Crystal record: RbLiTa2O6 (P4/mmm)

This crystal was built from KLiTa2O6 (Cmmm; itself made from LiTaO3 by substitution) by replacing K by Rb.

We optimised the atoms and lattice with plane-wave PBEsol in VASP, keeping the symmetry. We then ran the hybrid HSE06@PBE (GPAW) on the result. For comparison we relaxed it with the machine-learned potential SevenNet-l3i5.

Computing times, on virtual CPUs of a shared server
Method | k-points | One run
PBEsol (VASP) | 5×5×7 | not given
TPSS (VASP) | 5×5×7 | not given
HSE06@PBE (GPAW) | 3×3×4 | 2.7 min on 4 CPUs
SevenNet-l3i5 | n/a | 1 s on 1 CPU
One run is the wall time to compute the 10-atom cell from scratch, at fixed geometry with those k-points, plus any analysis of its bands, orbitals and charges, which differs between methods.

A machine-learned potential finds that this structure, once disturbed, distorts and gains at least 37 meV per atom.

The crystal is tetragonal (P4/mmm). Its primitive cell in POSCAR format:
RbLiTa2O6
1.0
3.982 -3.982 0
3.982 3.982 0
0 0 3.9763
Li O Rb Ta
1 6 1 2
Direct
0.5 0.5 0.5
0 0.5 0.5
0.7454 0.2546 0
0.7454 0.7454 0
0.5 0 0.5
0.2546 0.2546 0
0.2546 0.7454 0
0 0 0.5
0 0.5 0
0.5 0 0

Ta has 6 O at 1.99 Å.

Property | Method and value
Band gap (eV) | PBEsol gives 2.11, HSE06@PBE gives 3.98
Formation energy (eV/atom) | PBEsol gives −2.657, SevenNet-l3i5 gives −2.559
Volume per atom (Å³) | PBEsol gives 12.61, SevenNet-l3i5 gives 12.96
Bulk modulus (GPa) | SevenNet-l3i5 gives 191
Harmonic-mean electron mass (m_e) | PBEsol gives 0.388
Highest TO phonon at Γ (cm⁻¹) | PBEsol gives 896, SevenNet-l3i5 gives 851

In PBEsol the gap is nearly direct; the valence edge is mainly O p; the conduction edge is mainly Ta d.

At 0 K, PBEsol finds it unstable, with imaginary vibration at the zone centre (down to 206i cm⁻¹).